Relaxed structures: C20H14MnO10

In C20H14MnO10, every O atom was replaced by S, Se or Te. Each began in the structure of C20H14MnO10, and the atoms and the lattice relaxed within its symmetry.

C20H14MnO10 (P-1), spin-polarized, relaxed in r2SCAN+rVV10 (our DFT code):
{"group": "P-1", "cell": {"a": 6.566, "b": 6.72, "c": 10.333, "alpha": 94.31, "beta": 90.76, "gamma": 112.41}, "sites": [["C", "2i", 0.2259, 0.6927, 0.2555], ["C", "2i", 0.2547, 0.2106, 0.9991], ["C", "2i", 0.2994, 0.2116, 0.13], ["C", "2i", 0.3177, 0.7212, 0.9097], ["C", "2i", 0.3652, 0.7244, 0.0412], ["C", "2i", 0.3874, 0.2329, 0.7745], ["C", "2i", 0.4224, 0.2409, 0.9106], ["C", "2i", 0.4451, 0.7388, 0.3078], ["C", "2i", 0.4866, 0.7538, 0.8246], ["C", "2i", 0.49, 0.7485, 0.4515], ["H", "2i", 0.0915, 0.1871, 0.9615], ["H", "2i", 0.1265, 0.1806, 0.4231], ["H", "2i", 0.1311, 0.9185, 0.5769], ["H", "2i", 0.1516, 0.6918, 0.875], ["H", "2i", 0.1702, 0.1876, 0.1987], ["H", "2i", 0.2238, 0.2054, 0.7353], ["H", "2i", 0.4511, 0.7479, 0.7212], ["Mn", "1g", 0, 0.5, 0.5], ["O", "2i", 0.0054, 0.7954, 0.6058], ["O", "2i", 0.0574, 0.6561, 0.3162], ["O", "2i", 0.1974, 0.6909, 0.1239], ["O", "2i", 0.3227, 0.1245, 0.5038], ["O", "2i", 0.3425, 0.6278, 0.5189]]}

C20H14MnO10 (P-1), spin-polarized, relaxed in rVV10 (our DFT code):
{"group": "P-1", "cell": {"a": 6.562, "b": 6.798, "c": 10.411, "alpha": 94.12, "beta": 90.78, "gamma": 112.34}, "sites": [["C", "2i", 0.2233, 0.6936, 0.2554], ["C", "2i", 0.254, 0.2112, 0.9998], ["C", "2i", 0.2986, 0.2125, 0.1306], ["C", "2i", 0.3161, 0.7211, 0.9087], ["C", "2i", 0.3634, 0.7246, 0.04], ["C", "2i", 0.3878, 0.2335, 0.7757], ["C", "2i", 0.4229, 0.2409, 0.9115], ["C", "2i", 0.4438, 0.7387, 0.3069], ["C", "2i", 0.4862, 0.7529, 0.8238], ["C", "2i", 0.4902, 0.7494, 0.4499], ["H", "2i", 0.0899, 0.1879, 0.9623], ["H", "2i", 0.1298, 0.1821, 0.4222], ["H", "2i", 0.1303, 0.9167, 0.58], ["H", "2i", 0.1491, 0.6916, 0.8736], ["H", "2i", 0.1685, 0.1891, 0.199], ["H", "2i", 0.2234, 0.2073, 0.7368], ["H", "2i", 0.4507, 0.7464, 0.7206], ["Mn", "1g", 0, 0.5, 0.5], ["O", "2i", 0.0027, 0.7931, 0.6083], ["O", "2i", 0.053, 0.6571, 0.3164], ["O", "2i", 0.1932, 0.6916, 0.1229], ["O", "2i", 0.3209, 0.1227, 0.5058], ["O", "2i", 0.3433, 0.6284, 0.5191]]}

C20H14MnO10 (P-1), spin-polarized, relaxed in LDA+U (SIESTA):
{"group": "P-1", "cell": {"a": 6.351, "b": 6.387, "c": 10.283, "alpha": 89.34, "beta": 82.93, "gamma": 69.17}, "sites": [["C", "2i", 0.2169, 0.7565, 0.9935], ["C", "2i", 0.2197, 0.7103, 0.8607], ["C", "2i", 0.2324, 0.6224, 0.2226], ["C", "2i", 0.2411, 0.5847, 0.0855], ["C", "2i", 0.2446, 0.4953, 0.4515], ["C", "2i", 0.2523, 0.4893, 0.8174], ["C", "2i", 0.2551, 0.4484, 0.308], ["C", "2i", 0.2729, 0.3651, 0.04], ["C", "2i", 0.2785, 0.3158, 0.9064], ["C", "2i", 0.3009, 0.2237, 0.2566], ["H", "2i", 0.0666, 0.1344, 0.5785], ["H", "2i", 0.1653, 0.8626, 0.5765], ["H", "2i", 0.1961, 0.9275, 0.0313], ["H", "2i", 0.1999, 0.8452, 0.7866], ["H", "2i", 0.2121, 0.7933, 0.2616], ["H", "2i", 0.2646, 0.4498, 0.7097], ["H", "2i", 0.3094, 0.1408, 0.8713], ["Mn", "1f", 0.5, 0, 0.5], ["O", "2i", 0.1129, 0.6901, 0.4953], ["O", "2i", 0.1934, 0.9997, 0.6104], ["O", "2i", 0.302, 0.1949, 0.125], ["O", "2i", 0.3394, 0.0493, 0.3201], ["O", "2i", 0.3653, 0.3486, 0.5221]]}

C20H14MnS10 (P-1), spin-polarized, relaxed in rVV10 (our DFT code):
{"group": "P-1", "cell": {"a": 7.515, "b": 7.616, "c": 11.292, "alpha": 90.86, "beta": 100.35, "gamma": 111.04}, "sites": [["C", "2i", 0.2168, 0.3201, 0.0742], ["C", "2i", 0.2304, 0.4895, 0.1339], ["C", "2i", 0.2379, 0.3151, 0.955], ["C", "2i", 0.2623, 0.653, 0.0732], ["C", "2i", 0.266, 0.5429, 0.5564], ["C", "2i", 0.2697, 0.4786, 0.8903], ["C", "2i", 0.2808, 0.6475, 0.9519], ["C", "2i", 0.2817, 0.4671, 0.7667], ["C", "2i", 0.2897, 0.6062, 0.6857], ["C", "2i", 0.307, 0.791, 0.7257], ["H", "2i", 0.0586, 0.8609, 0.3634], ["H", "2i", 0.1676, 0.1396, 0.3535], ["H", "2i", 0.1887, 0.1924, 0.1218], ["H", "2i", 0.2158, 0.4941, 0.2282], ["H", "2i", 0.2261, 0.1845, 0.9076], ["H", "2i", 0.271, 0.7835, 0.1194], ["H", "2i", 0.2748, 0.3315, 0.7293], ["Mn", "1f", 0.5, 0, 0.5], ["S", "2i", 0.1196, 0.3195, 0.5044], ["S", "2i", 0.1948, 0.9853, 0.3071], ["S", "2i", 0.3086, 0.9808, 0.644], ["S", "2i", 0.3222, 0.8547, 0.8779], ["S", "2i", 0.3891, 0.6788, 0.4555]]}

C20H14MnS10 (P-1), spin-polarized, relaxed in LDA+U (SIESTA) (doubtful):
{"group": "P-1", "cell": {"a": 7.146, "b": 7.383, "c": 11.278, "alpha": 89.87, "beta": 74.02, "gamma": 72.03}, "sites": [["C", "2i", 0.2252, 0.6794, 0.9123], ["C", "2i", 0.2361, 0.689, 0.0337], ["C", "2i", 0.2453, 0.5021, 0.8529], ["C", "2i", 0.2561, 0.4649, 0.4376], ["C", "2i", 0.2636, 0.5227, 0.0999], ["C", "2i", 0.2672, 0.5385, 0.2251], ["C", "2i", 0.2733, 0.3353, 0.9156], ["C", "2i", 0.2753, 0.3965, 0.3086], ["C", "2i", 0.2808, 0.3462, 0.0394], ["C", "2i", 0.2985, 0.2024, 0.2681], ["H", "2i", 0.0443, 0.156, 0.625], ["H", "2i", 0.1543, 0.8625, 0.6254], ["H", "2i", 0.1998, 0.8112, 0.8609], ["H", "2i", 0.2183, 0.8275, 0.0834], ["H", "2i", 0.2411, 0.4925, 0.7541], ["H", "2i", 0.2593, 0.6832, 0.2619], ["H", "2i", 0.2878, 0.1964, 0.8673], ["Mn", "1f", 0.5, 0, 0.5], ["S", "2i", 0.1093, 0.6958, 0.4887], ["S", "2i", 0.1743, 0.0213, 0.6864], ["S", "2i", 0.3032, 0.0064, 0.3488], ["S", "2i", 0.3106, 0.1407, 0.1169], ["S", "2i", 0.3893, 0.3443, 0.5324]]}
